MgCdPb2O4 (P4mm)

MgCdPb2O4 was derived from MgCdSn2O4 (P4mm; itself made from SnO by substitution) by replacing Sn by Pb.

rev-vdW-DF2: plane-wave DFT (VASP), gave the structure
r2SCAN: meta-GGA DFT (VASP), at the rev-vdW-DF2 geometry

Computing times, on virtual CPUs of a shared server
Method | k-points | One run
rev-vdW-DF2 (VASP) | 10×10×4 | 5.1 min on 1 CPU
r2SCAN (VASP) | 10×10×4 | 6.5 min on 1 CPU
One run is the wall time to compute the 8-atom cell from scratch, at fixed geometry with those k-points, plus any analysis of its bands, orbitals and charges, which differs between methods.

A machine-learned potential finds that this structure, once disturbed, distorts and gains at least 107 meV per atom. Spin-orbit coupling is left out of the properties listed below, though the crystal holds Pb.

Method | Band gap (eV) | Formation energy (eV/atom) | Volume per atom (Å³) | Harmonic-mean electron mass (m_e)
rev-vdW-DF2 | 0.96 | −1.397 | 17.70 | 0.690
r2SCAN | 1.18 | n/a | n/a | 0.685

In rev-vdW-DF2 the gap is indirect; the valence edge is mainly O p. Local-orbital LDA in the program SIESTA disagrees on the volume per atom, giving 16.13 Å³.

The crystal is tetragonal (P4mm). Its primitive cell in POSCAR format:
MgCdPb2O4
1.0
4.1081 0 0
0 4.1081 0
0 0 8.3929
O Mg Cd Pb
4 1 1 2
Direct
0.5 0 0.9868
0 0.5 0.9868
0.5 0 0.4746
0 0.5 0.4746
0.5 0.5 0.4378
0.5 0.5 0.8978
0 0 0.126
0 0 0.6155

Mg has 4 O at 2.08 Å; Cd has 4 O at 2.19 Å; Pb has 4 O at 2.36 to 2.37 Å.